Relaxed structures: Sr4LaZn

In Sr4LaZn, a fraction x of the La atoms was replaced by Ba. Every composition used one cell of 12 atoms with 2 of these sites, and the atoms and the lattice relaxed.

Sr4LaZn (P4/mmm), relaxed in r2SCAN (our DFT code):
{"group": "P4/mmm", "cell": {"a": 3.938, "c": 16.734}, "sites": [["La", "1a", 0, 0, 0], ["Sr", "2g", 0, 0, 0.3874], ["Sr", "2h", 0.5, 0.5, 0.1801], ["Zn", "1d", 0.5, 0.5, 0.5]]}

Sr4LaZn (P4/mmm), relaxed in PBEsol (our DFT code):
{"group": "P4/mmm", "cell": {"a": 3.885, "c": 15.834}, "sites": [["La", "1a", 0, 0, 0], ["Sr", "2g", 0, 0, 0.3837], ["Sr", "2h", 0.5, 0.5, 0.1768], ["Zn", "1d", 0.5, 0.5, 0.5]]}

Sr4LaZn (P4/mmm), relaxed in vdW-DF2 (VASP):
{"group": "P4/mmm", "cell": {"a": 4.011, "c": 16.388}, "sites": [["La", "1a", 0, 0, 0], ["Sr", "2g", 0, 0, 0.38], ["Sr", "2h", 0.5, 0.5, 0.1778], ["Zn", "1d", 0.5, 0.5, 0.5]]}

Sr4LaZn (P4/mmm), relaxed in r2SCAN+SOC (our DFT code):
{"group": "P4/mmm", "cell": {"a": 3.939, "c": 16.729}, "sites": [["La", "1a", 0, 0, 0], ["Sr", "2g", 0, 0, 0.3874], ["Sr", "2h", 0.5, 0.5, 0.1801], ["Zn", "1d", 0.5, 0.5, 0.5]]}

Sr4LaZn (P4/mmm), relaxed in HSE06 (our DFT code):
{"group": "P4/mmm", "cell": {"a": 3.986, "c": 16.805}, "sites": [["La", "1a", 0, 0, 0], ["Sr", "2g", 0, 0, 0.3849], ["Sr", "2h", 0.5, 0.5, 0.1783], ["Zn", "1d", 0.5, 0.5, 0.5]]}

Sr4LaZn (P4/mmm), relaxed in WC (SIESTA):
{"group": "P4/mmm", "cell": {"a": 3.854, "c": 15.434}, "sites": [["La", "1a", 0, 0, 0], ["Sr", "2g", 0, 0, 0.3828], ["Sr", "2h", 0.5, 0.5, 0.1793], ["Zn", "1d", 0.5, 0.5, 0.5]]}

Sr8BaLaZn2 (I4/mmm), relaxed in PBEsol (our DFT code):
{"group": "I4/mmm", "cell": {"a": 5.61, "c": 31.864}, "sites": [["Ba", "2a", 0, 0, 0], ["La", "2b", 0, 0, 0.5], ["Sr", "4e", 0, 0, 0.1934], ["Sr", "4e", 0, 0, 0.3068], ["Sr", "8g", 0, 0.5, 0.0933], ["Zn", "4d", 0, 0.5, 0.25]]}

Sr8BaLaZn2 (I4/mmm), relaxed in vdW-DF2 (VASP):
{"group": "I4/mmm", "cell": {"a": 5.775, "c": 33.152}, "sites": [["Ba", "2a", 0, 0, 0], ["La", "2b", 0, 0, 0.5], ["Sr", "4e", 0, 0, 0.1915], ["Sr", "4e", 0, 0, 0.3086], ["Sr", "8g", 0, 0.5, 0.0934], ["Zn", "4d", 0, 0.5, 0.25]]}

Sr8BaLaZn2 (I4/mmm), relaxed in r2SCAN+SOC (our DFT code):
{"group": "I4/mmm", "cell": {"a": 5.675, "c": 33.999}, "sites": [["Ba", "2a", 0, 0, 0], ["La", "2b", 0, 0, 0.5], ["Sr", "4e", 0, 0, 0.1954], ["Sr", "4e", 0, 0, 0.3049], ["Sr", "8g", 0, 0.5, 0.0952], ["Zn", "4d", 0, 0.5, 0.25]]}

Sr8BaLaZn2 (I4/mmm), relaxed in HSE06 (our DFT code):
{"group": "I4/mmm", "cell": {"a": 5.758, "c": 33.995}, "sites": [["Ba", "2a", 0, 0, 0], ["La", "2b", 0, 0, 0.5], ["Sr", "4e", 0, 0, 0.1941], ["Sr", "4e", 0, 0, 0.3065], ["Sr", "8g", 0, 0.5, 0.0943], ["Zn", "4d", 0, 0.5, 0.25]]}

Sr8BaLaZn2 (I4/mmm), relaxed in WC (SIESTA):
{"group": "I4/mmm", "cell": {"a": 5.552, "c": 30.84}, "sites": [["Ba", "2a", 0, 0, 0], ["La", "2b", 0, 0, 0.5], ["Sr", "4e", 0, 0, 0.1932], ["Sr", "4e", 0, 0, 0.3077], ["Sr", "8g", 0, 0.5, 0.0943], ["Zn", "4d", 0, 0.5, 0.25]]}

Sr4BaZn (P4/mmm), relaxed in HSE06 (our DFT code):
{"group": "P4/mmm", "cell": {"a": 4.167, "c": 17.083}, "sites": [["Ba", "1a", 0, 0, 0], ["Sr", "2g", 0, 0, 0.3907], ["Sr", "2h", 0.5, 0.5, 0.2009], ["Zn", "1d", 0.5, 0.5, 0.5]]}

Sr4BaZn (P4/mmm), relaxed in WC (SIESTA):
{"group": "P4/mmm", "cell": {"a": 3.874, "c": 16.366}, "sites": [["Ba", "1a", 0, 0, 0], ["Sr", "2g", 0, 0, 0.3896], ["Sr", "2h", 0.5, 0.5, 0.198], ["Zn", "1d", 0.5, 0.5, 0.5]]}
